Relaxed structures: Y3AlO6

In Y3AlO6, every Al atom was replaced by Sc or Ga. Each began in the structure of Y3AlO6, and the atoms and the lattice relaxed within its symmetry.

Y3ScO6 (R3), relaxed in PBEsol (VASP):
{"group": "R3", "cell": {"a": 5.646, "c": 14.688}, "sites": [["O", "9b", 0.0076, 0.7187, 0.2471], ["O", "9b", 0.0199, 0.3789, 0.4168], ["Sc", "3a", 0, 0, 0.1462], ["Y", "3a", 0, 0, 0.3619], ["Y", "3a", 0, 0, 0.641], ["Y", "3a", 0, 0, 0.8594]]}

Y3ScO6 (R3), held on the lattice of Y3AlO6, relaxed in PBEsol (VASP):
{"group": "R3", "cell": {"a": 5.52, "c": 14.17}, "sites": [["O", "9b", 0.0488, 0.3537, 0.9175], ["O", "9b", 0.0545, 0.6748, 0.4199], ["Sc", "3a", 0, 0, 0.8548], ["Y", "3a", 0, 0, 0.1378], ["Y", "3a", 0, 0, 0.3605], ["Y", "3a", 0, 0, 0.6348]]}
